Crystal record: TaTiNb4Mo6 (Cmmm)

This crystal was modelled from TiNb2Mo3 (Cmmm) by making a 1 + 1 superlattice of Ti and Ta (001) planes.

r2SCAN: meta-GGA DFT (VASP), gave the structure
PBEsol: plane-wave DFT (Quantum ESPRESSO), relaxed for itself
PET-OMat-S: machine-learned potential, relaxed for itself

Computing times, on virtual CPUs of a shared Intel Xeon server
Method | k-points | One run
r2SCAN (VASP) | 8×5×8 | not given
r2SCAN (GPAW) | 8×5×8 | 12 min on 8 CPUs
PBEsol (Quantum ESPRESSO) | 8×5×8 | not given
OFR2 (VASP) | 8×5×8 | not given
PET-OMat-S | n/a | under 1 s on 1 CPU
One run is the wall time to compute the 12-atom cell from scratch, at fixed geometry with those k-points, plus any analysis of its bands, orbitals and charges, which differs between methods.

The density of states is a broadened average over interpolated bands, and can be 20% or more from the value at the Fermi level itself.

data_TaTiNb4Mo6
_symmetry_space_group_name_H-M 'Cmmm'
_symmetry_Int_Tables_number 65
_cell_length_a 4.53
_cell_length_b 13.63
_cell_length_c 6.42
_cell_angle_alpha 90
_cell_angle_beta 90
_cell_angle_gamma 90
loop_
_atom_site_label
_atom_site_fract_x
_atom_site_fract_y
_atom_site_fract_z
Ta1 0 0 0
Ti1 0 0 0.5
Nb1 0 0.3341 0
Nb2 0 0.335 0.5
Mo1 0 0.5 0.2504
Mo2 0 0.1671 0.25

At 0 K, PET-OMat-S finds no imaginary vibration in a supercell of 48 atoms.

Formation energy (eV/atom): r2SCAN gives −0.128, PBEsol gives −0.129, PET-OMat-S gives −0.101
Volume per atom (Å³): r2SCAN gives 16.52, PBEsol gives 16.09, PET-OMat-S gives 16.75
Bulk modulus (GPa): PET-OMat-S gives 204
Density of states within 0.4 eV of E_F (states/eV per atom): r2SCAN gives 0.87, PBEsol gives 0.86

It has no band gap in r2SCAN.